Relaxed structures: Ag4SbAs

A uniaxial stress strained Ag4SbAs along [100]. Positive strain is tensile. The atoms and the rest of the lattice relaxed, so that the only stress is the imposed one.

Ag4SbAs (P4mm), -3% uniaxial strain along [100], relaxed in PBE (VASP):
{"group": "Pmm2", "cell": {"a": 4.128, "b": 4.319, "c": 6.833}, "sites": [["Ag", "1a", 0, 0, 0.2995], ["Ag", "1b", 0, 0.5, 0.0098], ["Ag", "1c", 0.5, 0, 0.0065], ["Ag", "1d", 0.5, 0.5, 0.6911], ["As", "1d", 0.5, 0.5, 0.2896], ["Sb", "1a", 0, 0, 0.7035]]}

Ag4SbAs (P4mm), -1.5% uniaxial strain along [100], relaxed in PBE (VASP):
{"group": "Pmm2", "cell": {"a": 4.192, "b": 4.29, "c": 6.794}, "sites": [["Ag", "1a", 0, 0, 0.2993], ["Ag", "1b", 0, 0.5, 0.0091], ["Ag", "1c", 0.5, 0, 0.0075], ["Ag", "1d", 0.5, 0.5, 0.6909], ["As", "1d", 0.5, 0.5, 0.2883], ["Sb", "1a", 0, 0, 0.7049]]}

Ag4SbAs (P4mm), +1.5% uniaxial strain along [100], relaxed in PBE (VASP):
{"group": "Pmm2", "cell": {"a": 4.219, "b": 4.319, "c": 6.744}, "sites": [["Ag", "1a", 0, 0, 0.7014], ["Ag", "1b", 0, 0.5, 0.9907], ["Ag", "1c", 0.5, 0, 0.9923], ["Ag", "1d", 0.5, 0.5, 0.3089], ["As", "1d", 0.5, 0.5, 0.7132], ["Sb", "1a", 0, 0, 0.2936]]}

Ag4SbAs (P4mm), +3% uniaxial strain along [100], relaxed in PBE (VASP):
{"group": "Pmm2", "cell": {"a": 4.183, "b": 4.383, "c": 6.73}, "sites": [["Ag", "1a", 0, 0, 0.7018], ["Ag", "1b", 0, 0.5, 0.9898], ["Ag", "1c", 0.5, 0, 0.9932], ["Ag", "1d", 0.5, 0.5, 0.3085], ["As", "1d", 0.5, 0.5, 0.7134], ["Sb", "1a", 0, 0, 0.2934]]}

Ag4SbAs (P4mm), +3% uniaxial strain along [100], other dimensions held, relaxed in PBE (VASP):
{"group": "Pmm2", "cell": {"a": 4.255, "b": 4.383, "c": 6.765}, "sites": [["Ag", "1a", 0, 0, 0.7017], ["Ag", "1b", 0, 0.5, 0.9899], ["Ag", "1c", 0.5, 0, 0.9922], ["Ag", "1d", 0.5, 0.5, 0.3089], ["As", "1d", 0.5, 0.5, 0.7156], ["Sb", "1a", 0, 0, 0.2917]]}
